Orthorhombic EuFe2Ni3P3 from first principles

The starting structure is that of SrNi5P3 (Cmcm), with Sr replaced by Eu, and the Ni on one of its sites replaced by Fe.

Method
VASP relaxed the atoms and the lattice in PBE+U, with PBE PAW potentials (P, Fe_pv, Ni_pv, Eu), a 520 eV cutoff, Gaussian smearing of 0.1 eV, U = 6 eV on Eu f and 8×8×3 k-points along the computed cell's own vectors. The spins are collinear and spin–orbit coupling is left out, so no moment has an orbital part. An atom's moment is the part within a sphere round it, so the atoms' moments needn't add up to the cell's. In a test, a search of spin orders like the one below ended with antiparallel spins for three in four known antiferromagnets, and with parallel ones for seven in eight ferromagnets.

Computing times, on virtual CPUs of a shared server
Method | k-points | Work | Runs | Total CPU time
PBE+U (VASP) | 8×8×3 | 1 cell of 18 atoms, relaxed | 4 | 34 h
A total includes any relaxation, mostly from another method's geometry, and further runs for band edges, spin states, other properties or references, whose cells and meshes can differ.

The PBE+U formation energy is against the pure elements, each relaxed by the same method, and has no fitted corrections. In a test on known compounds, such values lay typically 0.05 eV per atom from measured enthalpies, and over 0.18 in one case of ten. It doesn't show whether the crystal is stable against other compounds.

Results
Net spin moment of the 18-atom cell: PBE+U gives 13.72 μB
Formation energy: PBE+U gives −0.697 eV/atom
Volume: PBE+U gives 13.39 Å³ per atom

In PBE+U the state given has parallel spins, and no gap or one of under 0.1 eV. Its spins started with sizes of 3 μB on Fe, 1.5 μB on Ni and 7 μB on Eu. The crystal was first relaxed from a start with the spin of Eu opposed to those of the 3d metals, and two other patterns of signs were then tried at that geometry. The first state is the one given. The nearest other had antiparallel spins that cancel, and lay within 1 meV per atom of Eu of it, above or below. So small a difference leaves the true order open. The relaxation kept the symmetry of the atoms and their starting spins. Any distortions of under 0.02 Å were then averaged out.

Structure
The crystal is orthorhombic (Cmcm). Its 18-atom cell in JSON:
{"lattice_angstrom": [[1.7879, -5.9137, 0.0], [1.7879, 5.9137, 0.0], [0.0, 0.0, 11.3986]], "species": ["P", "P", "P", "P", "P", "P", "Fe", "Fe", "Fe", "Fe", "Ni", "Ni", "Ni", "Ni", "Ni", "Ni", "Eu", "Eu"], "fractional": [[0.8822, 0.1178, 0.25], [0.1178, 0.8822, 0.75], [0.3756, 0.6244, 0.9647], [0.6244, 0.3756, 0.0353], [0.6244, 0.3756, 0.4647], [0.3756, 0.6244, 0.5353], [0.8052, 0.1948, 0.0645], [0.1948, 0.8052, 0.9355], [0.1948, 0.8052, 0.5645], [0.8052, 0.1948, 0.4355], [0.4493, 0.5507, 0.3562], [0.4493, 0.5507, 0.1438], [0.0, 0.0, 0.5], [0.0, 0.0, 0.0], [0.5507, 0.4493, 0.8562], [0.5507, 0.4493, 0.6438], [0.1581, 0.8419, 0.25], [0.8419, 0.1581, 0.75]]}

Spin moments in μB, in the same order of atoms:
PBE+U: −0.01 −0.01 −0.01 −0.01 −0.01 −0.01 −0.08 −0.08 −0.08 −0.08 −0.01 −0.01 0.00 0.00 −0.01 −0.01 6.68 6.68